Relaxed structures: Cu2GaAlO4

A uniaxial stress strained Cu2GaAlO4 along [0001]. Positive strain is tensile. The atoms and the rest of the lattice relaxed, so that the only stress is the imposed one.

Cu2GaAlO4 (P-3m1), -1% uniaxial strain along [0001], relaxed in PBEsol (VASP):
{"group": "P-3m1", "cell": {"a": 2.921, "c": 11.254}, "sites": [["Al", "1b", 0, 0, 0.5], ["Cu", "2d", "1/3", "2/3", 0.7464], ["Ga", "1a", 0, 0, 0], ["O", "2d", "1/3", "2/3", 0.5831], ["O", "2d", "1/3", "2/3", 0.9093]]}

Cu2GaAlO4 (P-3m1), +1% uniaxial strain along [0001], relaxed in PBEsol (VASP):
{"group": "P-3m1", "cell": {"a": 2.904, "c": 11.482}, "sites": [["Al", "1b", 0, 0, 0.5], ["Cu", "2d", "1/3", "2/3", 0.7464], ["Ga", "1a", 0, 0, 0], ["O", "2d", "1/3", "2/3", 0.5837], ["O", "2d", "1/3", "2/3", 0.9086]]}

Cu2GaAlO4 (P-3m1), +2% uniaxial strain along [0001], relaxed in PBEsol (VASP):
{"group": "P-3m1", "cell": {"a": 2.896, "c": 11.595}, "sites": [["Al", "1b", 0, 0, 0.5], ["Cu", "2d", "1/3", "2/3", 0.7463], ["Ga", "1a", 0, 0, 0], ["O", "2d", "1/3", "2/3", 0.5839], ["O", "2d", "1/3", "2/3", 0.9083]]}

Cu2GaAlO4 (P-3m1), +2% uniaxial strain along [0001], other dimensions held, relaxed in PBEsol (VASP):
{"group": "P-3m1", "cell": {"a": 2.912, "c": 11.595}, "sites": [["Al", "1b", 0, 0, 0.5], ["Cu", "2d", "1/3", "2/3", 0.7464], ["Ga", "1a", 0, 0, 0], ["O", "2d", "1/3", "2/3", 0.5837], ["O", "2d", "1/3", "2/3", 0.9086]]}
